Relaxed structures: SnO2

One point defect at a time was put into SnO2: O vacancy (site 2 of 2); Sn vacancy; Li interstitial. The perfect cell has 36 atoms. Its lattice was held, and the atoms relaxed.

SnO2 (I4/m), relaxed in PBEsol (VASP):
{"group": "I4/m", "cell": {"a": 10.688, "c": 3.202}, "sites": [["O", "8h", 0.0413, 0.6601, 0.5], ["O", "8h", 0.1558, 0.2089, 0], ["Sn", "8h", 0.1507, 0.3339, 0.5]]}

A neutral O vacancy (site 2 of 2) in SnO2 (I4/m), 36-atom cell, relaxed in PBEsol (VASP):
35
Lattice="5.3441 -5.3441 4.8027 5.3441 5.3441 4.8027 -5.3441 -5.3441 4.8027" pbc="T T T"
O -1.654 -2.205 3.202
O 2.224 -1.667 3.202
O 3.117 -3.67 4.814
O 0.471 -3.62 4.83
Sn -1.577 -3.527 4.815
Sn 3.562 -1.611 4.801
O 3.624 0.439 4.825
O 3.663 3.127 4.79
Sn -1.782 -6.955 6.405
O 1.707 -5.816 6.41
O -1.72 -4.905 6.382
O -1.681 -2.217 6.417
O 4.89 -1.761 6.416
Sn 6.947 -1.789 6.402
O 2.244 -1.655 6.436
O 5.815 1.724 6.376
Sn 3.767 1.817 6.391
Sn 1.787 -3.749 6.453
Sn 1.599 -7.159 8.004
O -0.45 -7.063 8.004
Sn -1.649 -3.587 8.004
O 0.38 -3.624 8.004
O 6.987 -3.129 8.004
Sn 3.568 -1.502 8.004
O 7.026 -0.449 8.004
O 3.69 0.497 8.004
Sn 7.127 1.602 8.004
O 1.681 -8.482 9.604
O 1.707 -5.816 9.599
Sn 1.787 -3.749 9.556
O 4.89 -1.761 9.593
Sn 6.947 -1.789 9.607
O 2.244 -1.655 9.573
O 3.117 -3.67 11.195
O 7.025 -3.138 11.207

A neutral Sn vacancy in SnO2 (I4/m), 36-atom cell, spin-polarized, relaxed in PBEsol (VASP):
35
Lattice="5.3441 -5.3441 4.8027 5.3441 5.3441 4.8027 -5.3441 -5.3441 4.8027" pbc="T T T"
O -1.676 -2.221 3.205
O 2.217 -1.652 3.21
O 0.413 -3.797 4.716
O 3.197 -3.663 4.741
Sn -1.583 -3.566 4.804
Sn 3.551 -1.611 4.822
O 3.577 0.451 4.824
O 3.668 3.123 4.799
Sn -1.788 -6.938 6.404
O 1.762 -5.881 6.404
O -1.776 -4.896 6.404
O -1.653 -2.236 6.404
Sn 6.961 -1.784 6.404
O 4.915 -1.688 6.404
O 2.234 -1.613 6.404
O 5.789 1.717 6.404
Sn 3.761 1.812 6.404
O -0.456 -7.053 8.018
Sn 1.601 -7.078 8.042
Sn -1.583 -3.566 8.003
O 7.02 -3.107 8.007
Sn 3.551 -1.611 7.986
O 7.103 -0.437 7.975
O 3.577 0.451 7.983
Sn 7.096 1.621 8.029
O 0.413 -3.797 8.092
O 3.197 -3.663 8.066
O 1.676 -8.452 9.603
O 1.759 -5.782 9.635
Sn 1.752 -3.723 9.58
O 2.217 -1.652 9.597
O 4.888 -1.709 9.592
Sn 6.945 -1.734 9.568
O 3.093 -3.648 11.206
O 7.001 -3.073 11.206

A neutral Li interstitial in SnO2 (I4/m), 36-atom cell, relaxed in PBEsol (VASP):
37
Lattice="5.3441 -5.3441 4.8027 5.3441 5.3441 4.8027 -5.3441 -5.3441 4.8027" pbc="T T T"
O -1.669 -2.206 3.162
O 2.143 -1.566 3.162
Li 1.134 0.171 3.162
O 3.103 -3.651 4.723
O 3.557 0.459 4.743
Sn -1.628 -3.564 4.764
O 0.425 -3.625 4.775
Sn 3.569 -1.6 4.767
O 3.655 3.139 4.757
Sn -1.775 -6.944 6.36
O 1.709 -5.787 6.361
O -1.787 -4.885 6.384
Sn 1.793 -3.74 6.358
O -1.689 -2.205 6.37
Sn 6.934 -1.783 6.361
O 2.21 -1.665 6.356
O 4.888 -1.724 6.369
O 5.769 1.719 6.352
Sn 3.716 1.78 6.363
Sn 1.594 -7.117 7.965
O -0.468 -7.043 7.965
O 3.147 -3.679 7.965
O 0.471 -3.629 7.965
Sn -1.551 -3.519 7.965
O 6.98 -3.226 7.965
Sn 3.542 -1.592 7.965
O 7.039 -0.473 7.965
O 3.62 0.453 7.965
Sn 7.077 1.603 7.965
O 1.648 -8.469 9.565
O 1.709 -5.787 9.569
Sn 1.793 -3.74 9.572
Sn 6.934 -1.783 9.569
O 2.21 -1.665 9.574
O 4.888 -1.724 9.56
O 3.103 -3.651 11.207
O 6.992 -3.125 11.167
